Computed properties of InScCO (P-6m2)

InScCO was modelled from InAlCO (P3m1; itself made from InN by substitution) by replacing Al by Sc.

We optimised the atoms and lattice with plane-wave PBEsol in Quantum ESPRESSO, keeping the symmetry. We then ran rSCAN (VASP) on the result. For comparison we relaxed it with the machine-learned potential SevenNet-0 and RPBE (GPAW).

Computing times, on virtual CPUs of a shared server
Method | k-points | One run
PBEsol (Quantum ESPRESSO) | 12×12×7 | 2.1 min on 1 CPU
RPBE (GPAW) | 12×12×7 | not given
rSCAN (VASP) | 12×12×7 | not given
SevenNet-0 | n/a | under 1 s on 1 CPU
One run is the wall time to compute the 4-atom cell from scratch, at fixed geometry with those k-points, plus any analysis of its bands, orbitals and charges, which differs between methods.

The cell's proportions changed by 50% as it relaxed. The formation energy's elemental references include diamond-cubic C.

data_InScCO
_symmetry_space_group_name_H-M 'P-6m2'
_symmetry_Int_Tables_number 187
_cell_length_a 4.023
_cell_length_b 4.023
_cell_length_c 4.245
_cell_angle_alpha 90
_cell_angle_beta 90
_cell_angle_gamma 120
loop_
_atom_site_label
_atom_site_fract_x
_atom_site_fract_y
_atom_site_fract_z
C1 0.3333 0.6667 0.5
O1 0 0 0
Sc1 0 0 0.5
In1 0.3333 0.6667 0

Method | Band gap (eV) | Formation energy (eV/atom) | Volume per atom (Å³) | Bulk modulus (GPa)
PBEsol | 0.24 | −0.912 | 14.88 | n/a
SevenNet-0 | n/a | −0.959 | 15.65 | 139
rSCAN | 0.56 | n/a | n/a | n/a
RPBE | 0.18 | −0.822 | 15.83 | n/a

At 0 K, SevenNet-0 finds no imaginary vibration in a supercell of 32 atoms.